Relaxed structures: Sc4GaAl3N8

One point defect at a time was put into Sc4GaAl3N8: N vacancy (next to 2 Ga and 4 Sc); Al vacancy (site 1 of 3). The perfect cell has 32 atoms. Its lattice was held, and the atoms relaxed.

A neutral N vacancy (next to 2 Ga and 4 Sc) in Sc4GaAl3N8 (Pm), 32-atom cell, spin-polarized, relaxed in PBEsol (VASP):
31
Lattice="0 6.1034 0 6.0662 -3.0517 0.0161 -3.0559 0 -8.6506" pbc="T T T"
N 1.49 -1.533 -8.576
Sc -3.042 0 -8.616
Sc -0.034 0 -8.586
N 1.49 1.533 -8.576
Sc -3.033 3.052 -8.584
N -1.537 1.529 -8.497
Sc -0.047 3.052 -8.522
N -1.537 4.574 -8.497
Al 1.479 -1.509 -6.465
N 2.975 0 -6.453
Al 1.479 1.509 -6.465
N -0.022 0 -6.383
Al -1.525 1.51 -6.44
N -0.027 3.052 -6.389
N 3.002 3.052 -6.449
Al -1.525 4.593 -6.44
Al -0.018 0 -4.388
Sc 2.979 0 -4.353
N -1.471 1.517 -4.402
N 1.385 1.533 -4.42
Al -0.011 3.052 -4.41
Sc 2.951 3.052 -4.391
N -1.471 4.587 -4.402
N 1.385 4.57 -4.42
N 0.096 0 -2.27
N 0.058 3.052 -2.266
Sc 4.631 -1.483 -2.188
N 3 0 -2.158
Ga 1.547 1.526 -2.215
Sc 4.631 1.483 -2.188
Ga 1.547 4.578 -2.215

A neutral Al vacancy (site 1 of 3) in Sc4GaAl3N8 (Pm), 32-atom cell, spin-polarized, relaxed in PBEsol (VASP):
31
Lattice="0 6.1034 0 6.0662 -3.0517 0.0161 -3.0559 0 -8.6506" pbc="T T T"
Sc 3.022 0.019 -8.552
N -1.509 1.526 -8.609
Sc 3.022 3.033 -8.552
N -1.526 4.578 -8.573
N 1.51 -1.526 -8.533
Sc 0.007 0.027 -8.519
Sc 0.007 3.025 -8.519
Al 1.462 -1.526 -6.456
N 3.17 -0.116 -6.461
N 3.17 3.168 -6.461
N -0.115 -0.102 -6.378
Al -1.44 1.526 -6.406
N -0.115 3.154 -6.378
Al -1.623 4.578 -6.44
Al -0.003 0.024 -4.414
Sc 2.919 0.019 -4.405
N -1.441 1.526 -4.379
Al -0.003 3.027 -4.414
Sc 2.919 3.033 -4.405
N -1.511 4.578 -4.402
N 1.375 4.578 -4.432
N 1.369 1.526 -4.256
N 0.068 -0.007 -2.257
N 0.068 3.058 -2.257
Sc 4.562 -1.526 -2.202
N 2.991 -0.023 -2.17
Ga 1.521 1.526 -2.163
Sc 4.562 1.526 -2.225
N 2.991 3.075 -2.17
Ga 1.511 4.578 -2.149
N 4.572 1.526 -0.112
